Relaxed structures: PtCu

Hydrostatic pressure was applied to PtCu. The atoms and the lattice relaxed at each pressure.

PtCu (R-3m), at 1.5 GPa, relaxed in r2SCAN (VASP):
{"group": "R-3m", "cell": {"a": 2.709, "c": 12.788}, "sites": [["Cu", "3a", 0, 0, 0], ["Pt", "3b", 0, 0, 0.5]]}

PtCu (R-3m), at 1.5 GPa, relaxed in PBEsol (VASP):
{"group": "R-3m", "cell": {"a": 2.69, "c": 12.742}, "sites": [["Cu", "3a", 0, 0, 0], ["Pt", "3b", 0, 0, 0.5]]}

PtCu (R-3m), at 3 GPa, relaxed in r2SCAN (VASP):
{"group": "R-3m", "cell": {"a": 2.704, "c": 12.757}, "sites": [["Cu", "3a", 0, 0, 0], ["Pt", "3b", 0, 0, 0.5]]}

PtCu (R-3m), at 6 GPa, relaxed in r2SCAN (VASP):
{"group": "R-3m", "cell": {"a": 2.694, "c": 12.697}, "sites": [["Cu", "3a", 0, 0, 0], ["Pt", "3b", 0, 0, 0.5]]}
